Relaxed structures: CuInSe2

Shear strain was applied to CuInSe2 between [001] and [100]. The strain is the decrease of the right angle between them, in hundredths of a radian. Only the atoms relaxed in the strained cells.

CuInSe2 (I-42d), relaxed in r2SCAN (VASP):
{"group": "I-42d", "cell": {"a": 5.804, "c": 11.671}, "sites": [["Cu", "4a", 0, 0, 0], ["In", "4b", 0, 0, 0.5], ["Se", "8d", 0.2205, 0.75, 0.125]]}

CuInSe2 (I-42d), relaxed in GAM (VASP):
{"group": "I-42d", "cell": {"a": 6.004, "c": 12.044}, "sites": [["Cu", "4a", 0, 0, 0], ["In", "4b", 0, 0, 0.5], ["Se", "8d", 0.229, 0.75, 0.125]]}

CuInSe2 (I-42d), +1.8% shear strain between [001] and [100], relaxed in r2SCAN (VASP):
{"group": "C2", "cell": {"a": 12.943, "b": 5.805, "c": 5.805, "beta": 115.61}, "sites": [["Cu", "4c", 0.125, 0.1272, 0.3741], ["In", "4c", 0.125, 0.6264, 0.8744], ["Se", "2a", 0, 0.3441, 0], ["Se", "2b", 0, 0.9032, 0.5], ["Se", "4c", 0.2497, 0.8727, 0.2793]]}

CuInSe2 (I-42d), +1.8% shear strain between [001] and [100], relaxed in PBEsol (VASP):
{"group": "C2", "cell": {"a": 12.869, "b": 5.767, "c": 5.767, "beta": 115.59}, "sites": [["Cu", "4c", 0.125, 0.1274, 0.3743], ["In", "4c", 0.125, 0.6264, 0.8745], ["Se", "2a", 0, 0.3399, 0], ["Se", "2b", 0, 0.9072, 0.5], ["Se", "4c", 0.2497, 0.8727, 0.2834]]}

CuInSe2 (I-42d), +1.8% shear strain between [001] and [100], relaxed in GAM (VASP):
{"group": "C2", "cell": {"a": 13.361, "b": 6.005, "c": 6.005, "beta": 115.67}, "sites": [["Cu", "4c", 0.125, 0.1262, 0.3746], ["In", "4c", 0.125, 0.6263, 0.8745], ["Se", "2a", 0, 0.353, 0], ["Se", "2b", 0, 0.8949, 0.5], ["Se", "4c", 0.2496, 0.8735, 0.2706]]}

CuInSe2 (I-42d), +3.6% shear strain between [001] and [100], relaxed in r2SCAN (VASP):
{"group": "C2", "cell": {"a": 12.85, "b": 5.805, "c": 5.806, "beta": 114.78}, "sites": [["Cu", "4c", 0.125, 0.1294, 0.3731], ["In", "4c", 0.1251, 0.6279, 0.8733], ["Se", "2a", 0, 0.3432, 0], ["Se", "2b", 0, 0.9021, 0.5], ["Se", "4c", 0.2493, 0.87, 0.279]]}

CuInSe2 (I-42d), +3.6% shear strain between [001] and [100], relaxed in PBEsol (VASP):
{"group": "C2", "cell": {"a": 12.777, "b": 5.767, "c": 5.768, "beta": 114.75}, "sites": [["Cu", "4c", 0.125, 0.1296, 0.3734], ["In", "4c", 0.1251, 0.6278, 0.8737], ["Se", "2a", 0, 0.3387, 0], ["Se", "2b", 0, 0.9059, 0.5], ["Se", "4c", 0.2494, 0.8702, 0.2831]]}

CuInSe2 (I-42d), +3.6% shear strain between [001] and [100], relaxed in GAM (VASP):
{"group": "C2", "cell": {"a": 13.265, "b": 6.005, "c": 6.006, "beta": 114.84}, "sites": [["Cu", "4c", 0.1249, 0.1278, 0.3742], ["In", "4c", 0.125, 0.6274, 0.8738], ["Se", "2a", 0, 0.3521, 0], ["Se", "2b", 0, 0.8939, 0.5], ["Se", "4c", 0.2492, 0.8719, 0.2702]]}

CuInSe2 (I-42d), +5.4% shear strain between [001] and [100], relaxed in r2SCAN (VASP):
{"group": "C2", "cell": {"a": 12.758, "b": 5.805, "c": 5.807, "beta": 113.94}, "sites": [["Cu", "4c", 0.125, 0.1319, 0.3726], ["In", "4c", 0.1252, 0.6292, 0.8726], ["Se", "2a", 0, 0.3418, 0], ["Se", "2b", 0, 0.9007, 0.5], ["Se", "4c", 0.249, 0.8677, 0.2787]]}

CuInSe2 (I-42d), +5.4% shear strain between [001] and [100], relaxed in PBEsol (VASP):
{"group": "C2", "cell": {"a": 12.685, "b": 5.767, "c": 5.769, "beta": 113.92}, "sites": [["Cu", "4c", 0.125, 0.1319, 0.3724], ["In", "4c", 0.1252, 0.6292, 0.8731], ["Se", "2a", 0, 0.3375, 0], ["Se", "2b", 0, 0.9046, 0.5], ["Se", "4c", 0.2491, 0.8678, 0.283]]}

CuInSe2 (I-42d), +5.4% shear strain between [001] and [100], relaxed in GAM (VASP):
{"group": "C2", "cell": {"a": 13.17, "b": 6.005, "c": 6.007, "beta": 114.0}, "sites": [["Cu", "4c", 0.1248, 0.1291, 0.3736], ["In", "4c", 0.1251, 0.6287, 0.8731], ["Se", "2a", 0, 0.3513, 0], ["Se", "2b", 0, 0.8929, 0.5], ["Se", "4c", 0.2488, 0.8701, 0.2698]]}
